Relaxed structures: AlB5N3P3

In AlB5N3P3, every Al atom was replaced by Ga or In. Each began in the structure of AlB5N3P3, and the atoms and the lattice relaxed within its symmetry.

AlB5N3P3 (P3m1), unstable to distortion according to a learned potential, relaxed in rev-vdW-DF2 (VASP):
{"group": "P3m1", "cell": {"a": 2.968, "c": 17.277}, "sites": [["Al", "1b", "1/3", "2/3", 0.7656], ["B", "1b", "1/3", "2/3", 0.113], ["B", "1b", "1/3", "2/3", 0.481], ["B", "1c", "2/3", "1/3", 0.296], ["B", "1c", "2/3", "1/3", 0.6501], ["B", "1c", "2/3", "1/3", 0.9503], ["N", "1a", 0, 0, 0.2954], ["N", "1a", 0, 0, 0.6201], ["N", "1a", 0, 0, 0.8142], ["P", "1a", 0, 0, 0.0887], ["P", "1a", 0, 0, 0.51], ["P", "1a", 0, 0, 0.9156]]}

GaB5N3P3 (P3m1), unstable to distortion according to a learned potential, relaxed in rev-vdW-DF2 (VASP):
{"group": "P3m1", "cell": {"a": 2.982, "c": 17.345}, "sites": [["B", "1b", "1/3", "2/3", 0.1132], ["B", "1b", "1/3", "2/3", 0.4794], ["B", "1c", "2/3", "1/3", 0.2958], ["B", "1c", "2/3", "1/3", 0.6461], ["B", "1c", "2/3", "1/3", 0.9525], ["Ga", "1b", "1/3", "2/3", 0.7646], ["N", "1a", 0, 0, 0.2951], ["N", "1a", 0, 0, 0.6173], ["N", "1a", 0, 0, 0.8191], ["P", "1a", 0, 0, 0.0906], ["P", "1a", 0, 0, 0.5077], ["P", "1a", 0, 0, 0.9185]]}
